Relaxed structures: GeSb2Se4

Shear strain was applied to GeSb2Se4 between [11-20] and [0001]. The strain is the decrease of the right angle between them, in hundredths of a radian. Indices refer to the conventional cell of the ordered crystal (R-3m). Only the atoms relaxed in the strained cells.

GeSb2Se4 (R-3m), +1.12% shear strain between [11-20] and [0001], relaxed in PBEsol (VASP):
{"group": "P-1", "cell": {"a": 3.868, "b": 3.868, "c": 12.845, "alpha": 81.66, "beta": 89.68, "gamma": 60.0}, "sites": [["Ge", "1a", 0, 0, 0], ["Sb", "2i", 0.1341, 0.7302, 0.4067], ["Se", "2i", 0.2962, 0.4099, 0.8822], ["Se", "2i", 0.425, 0.1506, 0.2727]]}

GeSb2Se4 (R-3m), +1.12% shear strain between [11-20] and [0001], relaxed in LDA (CP2K):
{"group": "P-1", "cell": {"a": 3.893, "b": 3.893, "c": 12.564, "alpha": 89.68, "beta": 81.41, "gamma": 60.0}, "sites": [["Ge", "1a", 0, 0, 0], ["Sb", "2i", 0.2694, 0.8663, 0.5934], ["Se", "2i", 0.1515, 0.4242, 0.2722], ["Se", "2i", 0.4109, 0.2956, 0.881]]}

GeSb2Se4 (R-3m), +2.25% shear strain between [11-20] and [0001], relaxed in PBEsol (VASP):
{"group": "P-1", "cell": {"a": 3.868, "b": 3.868, "c": 12.824, "alpha": 81.97, "beta": 89.36, "gamma": 60.0}, "sites": [["Ge", "1a", 0, 0, 0], ["Sb", "2i", 0.1327, 0.7314, 0.4067], ["Se", "2i", 0.2984, 0.4079, 0.8822], ["Se", "2i", 0.4258, 0.1494, 0.2727]]}

GeSb2Se4 (R-3m), +2.25% shear strain between [11-20] and [0001], relaxed in LDA (CP2K):
{"group": "P-1", "cell": {"a": 3.893, "b": 3.893, "c": 12.543, "alpha": 89.36, "beta": 81.72, "gamma": 60.0}, "sites": [["Ge", "1a", 0, 0, 0], ["Sb", "2i", 0.2678, 0.8683, 0.5934], ["Se", "2i", 0.1509, 0.4241, 0.2722], ["Se", "2i", 0.4091, 0.2977, 0.8811]]}

GeSb2Se4 (R-3m), +3.38% shear strain between [11-20] and [0001], relaxed in PBEsol (VASP):
{"group": "P-1", "cell": {"a": 3.868, "b": 3.868, "c": 12.803, "alpha": 82.28, "beta": 89.04, "gamma": 60.01}, "sites": [["Ge", "1a", 0, 0, 0], ["Sb", "2i", 0.1311, 0.7324, 0.4067], ["Se", "2i", 0.301, 0.406, 0.8823], ["Se", "2i", 0.4261, 0.1479, 0.2728]]}

GeSb2Se4 (R-3m), +3.38% shear strain between [11-20] and [0001], relaxed in LDA (CP2K):
{"group": "P-1", "cell": {"a": 3.893, "b": 3.893, "c": 12.523, "alpha": 89.04, "beta": 82.03, "gamma": 60.01}, "sites": [["Ge", "1a", 0, 0, 0], ["Sb", "2i", 0.2665, 0.8704, 0.5934], ["Se", "2i", 0.1502, 0.4236, 0.2722], ["Se", "2i", 0.4073, 0.3, 0.8812]]}
